Relaxed structures: Ni4ZnSb

In Ni4ZnSb, every Zn atom was replaced by Mg, Ag or Cd. Each began in the structure of Ni4ZnSb, and the atoms and the lattice relaxed within its symmetry.

Ni4ZnSb (C2/m), relaxed in PBEsol (our DFT code):
{"group": "C2/m", "cell": {"a": 4.397, "b": 7.824, "c": 4.389, "beta": 103.22}, "sites": [["Ni", "4g", 0, 0.3299, 0], ["Ni", "4h", 0, 0.1659, 0.5], ["Sb", "2d", 0, 0.5, 0.5], ["Zn", "2a", 0, 0, 0]]}

Ni4ZnSb (C2/m), relaxed in SOGGA (VASP):
{"group": "C2/m", "cell": {"a": 4.381, "b": 7.807, "c": 4.375, "beta": 103.26}, "sites": [["Ni", "4g", 0, 0.3299, 0], ["Ni", "4h", 0, 0.1662, 0.5], ["Sb", "2d", 0, 0.5, 0.5], ["Zn", "2a", 0, 0, 0]]}

Ni4ZnSb (C2/m), relaxed in r2SCAN+rVV10 (our DFT code):
{"group": "C2/m", "cell": {"a": 4.392, "b": 7.828, "c": 4.385, "beta": 103.11}, "sites": [["Ni", "4g", 0, 0.33, 0], ["Ni", "4h", 0, 0.166, 0.5], ["Sb", "2d", 0, 0.5, 0.5], ["Zn", "2a", 0, 0, 0]]}

Ni4ZnSb (C2/m), relaxed in HSE06 (our DFT code):
{"group": "C2/m", "cell": {"a": 4.395, "b": 7.856, "c": 4.39, "beta": 100.46}, "sites": [["Ni", "4g", 0, 0.3328, 0], ["Ni", "4h", 0, 0.1652, 0.5], ["Sb", "2d", 0, 0.5, 0.5], ["Zn", "2a", 0, 0, 0]]}

Ni4ZnSb (C2/m), relaxed in LDA (SIESTA):
{"group": "C2/m", "cell": {"a": 4.3, "b": 7.893, "c": 4.291, "beta": 100.36}, "sites": [["Ni", "4g", 0, 0.3284, 0], ["Ni", "4h", 0, 0.1654, 0.5], ["Sb", "2d", 0, 0.5, 0.5], ["Zn", "2a", 0, 0, 0]]}

Ni4MgSb (C2/m), relaxed in PBEsol (our DFT code):
{"group": "C2/m", "cell": {"a": 4.319, "b": 8.278, "c": 4.332, "beta": 98.59}, "sites": [["Mg", "2a", 0, 0, 0], ["Ni", "4g", 0, 0.3282, 0], ["Ni", "4h", 0, 0.1713, 0.5], ["Sb", "2d", 0, 0.5, 0.5]]}

Ni4MgSb (C2/m), relaxed in SOGGA (VASP):
{"group": "C2/m", "cell": {"a": 4.305, "b": 8.259, "c": 4.318, "beta": 98.14}, "sites": [["Mg", "2a", 0, 0, 0], ["Ni", "4g", 0, 0.3283, 0], ["Ni", "4h", 0, 0.1715, 0.5], ["Sb", "2d", 0, 0.5, 0.5]]}

Ni4MgSb (C2/m), relaxed in r2SCAN+rVV10 (our DFT code):
{"group": "C2/m", "cell": {"a": 4.296, "b": 8.336, "c": 4.31, "beta": 98.0}, "sites": [["Mg", "2a", 0, 0, 0], ["Ni", "4g", 0, 0.328, 0], ["Ni", "4h", 0, 0.1714, 0.5], ["Sb", "2d", 0, 0.5, 0.5]]}

Ni4MgSb (C2/m), relaxed in HSE06 (our DFT code):
{"group": "C2/m", "cell": {"a": 4.348, "b": 8.172, "c": 4.37, "beta": 96.71}, "sites": [["Mg", "2a", 0, 0, 0], ["Ni", "4g", 0, 0.3324, 0], ["Ni", "4h", 0, 0.1695, 0.5], ["Sb", "2d", 0, 0.5, 0.5]]}

Ni4MgSb (C2/m), relaxed in LDA (SIESTA):
{"group": "C2/m", "cell": {"a": 4.215, "b": 8.425, "c": 4.227, "beta": 94.58}, "sites": [["Mg", "2a", 0, 0, 0], ["Ni", "4g", 0, 0.3261, 0], ["Ni", "4h", 0, 0.1711, 0.5], ["Sb", "2d", 0, 0.5, 0.5]]}

Ni4AgSb (C2/m), relaxed in PBEsol (our DFT code):
{"group": "C2/m", "cell": {"a": 4.451, "b": 8.011, "c": 4.426, "beta": 102.78}, "sites": [["Ag", "2a", 0, 0, 0], ["Ni", "4g", 0, 0.3283, 0], ["Ni", "4h", 0, 0.1731, 0.5], ["Sb", "2d", 0, 0.5, 0.5]]}

Ni4AgSb (C2/m), relaxed in SOGGA (VASP):
{"group": "C2/m", "cell": {"a": 4.434, "b": 7.982, "c": 4.412, "beta": 102.97}, "sites": [["Ag", "2a", 0, 0, 0], ["Ni", "4g", 0, 0.3283, 0], ["Ni", "4h", 0, 0.1729, 0.5], ["Sb", "2d", 0, 0.5, 0.5]]}

Ni4AgSb (C2/m), relaxed in r2SCAN+rVV10 (our DFT code):
{"group": "C2/m", "cell": {"a": 4.441, "b": 8.035, "c": 4.418, "beta": 101.96}, "sites": [["Ag", "2a", 0, 0, 0], ["Ni", "4g", 0, 0.3283, 0], ["Ni", "4h", 0, 0.1735, 0.5], ["Sb", "2d", 0, 0.5, 0.5]]}

Ni4AgSb (C2/m), relaxed in HSE06 (our DFT code):
{"group": "C2/m", "cell": {"a": 4.448, "b": 8.016, "c": 4.413, "beta": 96.95}, "sites": [["Ag", "2a", 0, 0, 0], ["Ni", "4g", 0, 0.3319, 0], ["Ni", "4h", 0, 0.1717, 0.5], ["Sb", "2d", 0, 0.5, 0.5]]}

Ni4AgSb (C2/m), relaxed in LDA (SIESTA):
{"group": "C2/m", "cell": {"a": 4.355, "b": 8.091, "c": 4.337, "beta": 99.74}, "sites": [["Ag", "2a", 0, 0, 0], ["Ni", "4g", 0, 0.3261, 0], ["Ni", "4h", 0, 0.1731, 0.5], ["Sb", "2d", 0, 0.5, 0.5]]}

Ni4CdSb (C2/m), unstable to distortion according to a learned potential, relaxed in PBEsol (our DFT code):
{"group": "C2/m", "cell": {"a": 4.451, "b": 8.043, "c": 4.444, "beta": 94.82}, "sites": [["Cd", "2a", 0, 0, 0], ["Ni", "4g", 0, 0.3302, 0], ["Ni", "4h", 0, 0.1718, 0.5], ["Sb", "2d", 0, 0.5, 0.5]]}

Ni4CdSb (C2/m), unstable to distortion according to a learned potential, relaxed in SOGGA (VASP):
{"group": "C2/m", "cell": {"a": 4.436, "b": 8.045, "c": 4.428, "beta": 95.8}, "sites": [["Cd", "2a", 0, 0, 0], ["Ni", "4g", 0, 0.33, 0], ["Ni", "4h", 0, 0.1724, 0.5], ["Sb", "2d", 0, 0.5, 0.5]]}

Ni4CdSb (C2/m), unstable to distortion according to a learned potential, relaxed in r2SCAN+rVV10 (our DFT code):
{"group": "C2/m", "cell": {"a": 4.442, "b": 8.066, "c": 4.437, "beta": 92.88}, "sites": [["Cd", "2a", 0, 0, 0], ["Ni", "4g", 0, 0.33, 0], ["Ni", "4h", 0, 0.172, 0.5], ["Sb", "2d", 0, 0.5, 0.5]]}

Ni4MgSb (C2/m), held on the lattice of Ni4ZnSb, relaxed in r2SCAN (our DFT code):
{"group": "C2/m", "cell": {"a": 4.408, "b": 7.855, "c": 4.401, "beta": 102.96}, "sites": [["Mg", "2a", 0, 0, 0], ["Ni", "4g", 0, 0.33, 0], ["Ni", "4h", 0, 0.1702, 0.5], ["Sb", "2d", 0, 0.5, 0.5]]}

Ni4MgSb (C2/m), held on the lattice of Ni4ZnSb, relaxed in PBEsol (our DFT code):
{"group": "C2/m", "cell": {"a": 4.397, "b": 7.824, "c": 4.389, "beta": 103.22}, "sites": [["Mg", "2a", 0, 0, 0], ["Ni", "4g", 0, 0.3299, 0], ["Ni", "4h", 0, 0.1703, 0.5], ["Sb", "2d", 0, 0.5, 0.5]]}

Ni4MgSb (C2/m), held on the lattice of Ni4ZnSb, relaxed in SOGGA (VASP):
{"group": "C2/m", "cell": {"a": 4.381, "b": 7.807, "c": 4.375, "beta": 103.25}, "sites": [["Mg", "2a", 0, 0, 0], ["Ni", "4g", 0, 0.3299, 0], ["Ni", "4h", 0, 0.1705, 0.5], ["Sb", "2d", 0, 0.5, 0.5]]}

Ni4MgSb (C2/m), held on the lattice of Ni4ZnSb, relaxed in r2SCAN+rVV10 (our DFT code):
{"group": "C2/m", "cell": {"a": 4.392, "b": 7.828, "c": 4.385, "beta": 103.1}, "sites": [["Mg", "2a", 0, 0, 0], ["Ni", "4g", 0, 0.3299, 0], ["Ni", "4h", 0, 0.1702, 0.5], ["Sb", "2d", 0, 0.5, 0.5]]}

Ni4MgSb (C2/m), held on the lattice of Ni4ZnSb, relaxed in HSE06 (our DFT code):
{"group": "C2/m", "cell": {"a": 4.395, "b": 7.857, "c": 4.39, "beta": 100.44}, "sites": [["Mg", "2a", 0, 0, 0], ["Ni", "4g", 0, 0.3325, 0], ["Ni", "4h", 0, 0.1693, 0.5], ["Sb", "2d", 0, 0.5, 0.5]]}

Ni4MgSb (C2/m), held on the lattice of Ni4ZnSb, relaxed in LDA (SIESTA):
{"group": "C2/m", "cell": {"a": 4.3, "b": 7.893, "c": 4.291, "beta": 100.36}, "sites": [["Mg", "2a", 0, 0, 0], ["Ni", "4g", 0, 0.3277, 0], ["Ni", "4h", 0, 0.1701, 0.5], ["Sb", "2d", 0, 0.5, 0.5]]}
